Orthorhombic SrMnPt from first principles

This crystal was derived from SrFePt (Imma; itself made from ScIr2 by substitution) by replacing Fe by Mn.

How was it computed?
VASP relaxed the cell in PBEsol, with PBE PAW potentials (Mn_pv, Sr_sv, Pt), a 500 eV cutoff, Gaussian smearing of 0.1 eV. A copy was also relaxed with the machine-learned potential SevenNet-0.

Computing times, on virtual CPUs of a shared server
Method | k-points | One run
PBEsol (VASP) | 9×9×9 | 2.1 min on 8 CPUs
SevenNet-0 | n/a | under 1 s on 1 CPU
One run is the wall time to compute the 6-atom cell from scratch, at fixed geometry with those k-points, plus any analysis of its bands, orbitals and charges, which differs between methods.

The density of states is a broadened average over interpolated bands, and can be 20% or more from the value at the Fermi level itself. The formation energy's elemental references include antiferromagnetic fcc Mn. Bulk SrMnPt was computed with parallel spins. At its relaxed geometry under PBEsol, one antiparallel start ends about 95 meV per magnetic atom lower, so the moment, gap and stability given are not the ground state's.

Where are the atoms?
The crystal is orthorhombic (Imma). Its primitive cell in POSCAR format:
SrMnPt
1.0
2.7173 -2.8464 -3.8066
-2.7173 2.8464 -3.8066
2.7173 2.8464 3.8066
Mn Sr Pt
2 2 2
Direct
0.5 0.5 0
0 0.5 0.5
0.129 0.879 0.25
0.871 0.121 0.75
0.5 0 0
0.5 0.5 0.5

What does the calculation predict?
Property | Method and value
Formation energy (eV/atom) | PBEsol gives −0.249, SevenNet-0 gives −0.214
Spin moment per atom (μB) | PBEsol gives 1.24
Volume per atom (Å³) | PBEsol gives 19.63, SevenNet-0 gives 21.34
Bulk modulus (GPa) | SevenNet-0 gives 70
Density of states at E_F (states/eV per atom) | PBEsol gives 0.77

It has no band gap in PBEsol.

What is known of its stability?
At 0 K, SevenNet-0 finds a vibration that is very soft or unstable.